Relaxed structures: Cd2SnS3

The Sn and Cd atoms of Cd2SnS3 were arranged in different patterns on the sites that they share. All patterns used one cell of 12 atoms with 6 of these sites, and the atoms and the lattice relaxed.

Cd2SnS3 (C2/m), Immm order, relaxed in r2SCAN:
{"group": "C2/m", "cell": {"a": 6.881, "b": 11.734, "c": 3.926, "beta": 124.79}, "sites": [["Cd", "4h", 0, 0.3336, 0.5], ["S", "2b", 0, 0.5, 0], ["S", "4g", 0, 0.1765, 0], ["Sn", "2c", 0, 0, 0.5]]}

Cd2SnS3 (C2/m), Immm order, relaxed in PBEsol:
{"group": "C2/m", "cell": {"a": 6.799, "b": 11.59, "c": 3.891, "beta": 124.9}, "sites": [["Cd", "4h", 0, 0.334, 0.5], ["S", "2b", 0, 0.5, 0], ["S", "4g", 0, 0.1758, 0], ["Sn", "2c", 0, 0, 0.5]]}

Cd2SnS3 (C2/c), relaxed in PBEsol:
{"group": "C2/c", "cell": {"a": 6.731, "b": 11.723, "c": 6.746, "beta": 109.02}, "sites": [["Cd", "4e", 0, 0.0828, 0.75], ["Cd", "4e", 0, 0.2516, 0.25], ["S", "4c", 0.25, 0.25, 0], ["S", "8f", 0.2345, 0.0899, 0.5014], ["Sn", "4e", 0, 0.4163, 0.75]]}

Cd2SnS3 (C2/m), C2/m order, relaxed in PBEsol:
{"group": "C2/m", "cell": {"a": 6.752, "b": 11.736, "c": 6.736, "beta": 109.33}, "sites": [["Cd", "2b", 0, 0.5, 0], ["Cd", "2c", 0, 0, 0.5], ["Cd", "4h", 0, 0.3324, 0.5], ["S", "4i", 0.2353, 0.5, 0.7463], ["S", "8j", 0.2493, 0.1613, 0.7348], ["Sn", "4g", 0, 0.1664, 0]]}
